Relaxed structures: TaSi2

The crystal structure of TaSi2 was changed from Fddd to Cmcm, Immm, fluorite or AlB2 type. The composition was held, and the atoms and the lattice relaxed within each structure's symmetry.

TaSi2 (Fddd), relaxed in PBEsol (GPAW):
{"group": "Fddd", "origin": 2, "cell": {"a": 4.764, "b": 8.393, "c": 8.659}, "sites": [["Si", "16f", 0.125, 0.2777, 0.125], ["Ta", "8b", 0.125, 0.125, 0.625]]}

TaSi2 (Cmcm), relaxed in PBEsol (GPAW):
{"group": "Cmcm", "cell": {"a": 3.542, "b": 14.054, "c": 3.567}, "sites": [["Si", "4c", 0, 0.2496, 0.25], ["Si", "4c", 0, 0.4416, 0.75], ["Ta", "4c", 0, 0.1096, 0.75]]}

TaSi2 (P6/mmm), unstable to distortion according to a learned potential, relaxed in PBEsol (GPAW):
{"group": "P6/mmm", "cell": {"a": 4.359, "c": 2.64}, "sites": [["Si", "2d", "1/3", "2/3", 0.5], ["Ta", "1a", 0, 0, 0]]}
